Computed properties of As4S2TeSeCl4 (Cm)

As4S2TeSeCl4 was modelled from Bi2STeCl2 (P3m1) by replacing 50% of the Te by Se in an ordered pattern, then replacing Bi by As.

Method
Structure relaxed by HSE06+D3 in the program VASP. Relaxed separately: r2SCAN+D3(BJ) (VASP) and the machine-learned potential PET-OMat-S+D3(BJ).

Computing times, on virtual CPUs of a shared Intel Xeon server
Method | k-points | One run
HSE06+D3 (VASP) | 4×2×4 | not given
r2SCAN+D3(BJ) (VASP) | 7×4×7 | not given
GLLB-SC (GPAW) | 7×4×7 | 20 min on 2 CPUs
TASK (GPAW) | 7×4×7 | 20 min on 8 CPUs
M06-SX (VASP) | 4×2×4 | not given
PET-OMat-S+D3(BJ) | n/a | under 1 s on 1 CPU
One run is the wall time to compute the 12-atom cell from scratch, at fixed geometry with those k-points, plus any analysis of its bands, orbitals and charges, which differs between methods. Semilocal runs correct the energies, forces and stresses of HSE06+D3 (VASP) for a coarse k-mesh, and a single run's time leaves them out.

Spin-orbit coupling is left out of the properties listed below, though the crystal holds Te. The formation energy's elemental references include the S8 molecule. HSE06+D3 (VASP): In tests on layered crystals, this functional mostly had a layer's own lattice within 1%, but put the layers 2 to 3% too far apart. The HSE06+D3 k-mesh is coarse, which can put its gap about 0.1 eV off.

Properties
Property | HSE06+D3 | r2SCAN+D3(BJ) | PET-OMat-S+D3(BJ)
Band gap (eV) | 1.66 | 1.11 | n/a
Formation energy (eV/atom) | n/a | −0.406 | −0.488
Volume per atom (Å³) | 26.34 | 24.48 | 24.03
Bulk modulus (GPa) | n/a | n/a | 26
Harmonic-mean electron mass (m_e) | n/a | 0.558 | n/a

In HSE06+D3 the gap is indirect.

Stability
At 0 K, PET-OMat-S+D3(BJ) finds no imaginary vibration in a supercell of 48 atoms.

Structure
data_As4S2TeSeCl4
_symmetry_space_group_name_H-M 'Cm'
_symmetry_Int_Tables_number 8
_cell_length_a 26.117
_cell_length_b 3.613
_cell_length_c 6.887
_cell_angle_alpha 90
_cell_angle_beta 103.42
_cell_angle_gamma 90
loop_
_atom_site_label
_atom_site_fract_x
_atom_site_fract_y
_atom_site_fract_z
S1 0.0459 0 0.3227
S2 0.5581 0 0.9034
Cl1 0.677 0 0.3179
Cl2 0.1788 0 0.8862
Cl3 0.9365 0 0.5602
Cl4 0.4316 0 0.1458
Se1 0.2961 0 0.3256
Te1 0.8153 0 0.8228
As1 0.0091 0 0.981
As2 0.4926 0 0.4319
As3 0.2545 0 0.6127
As4 0.735 0 0.1203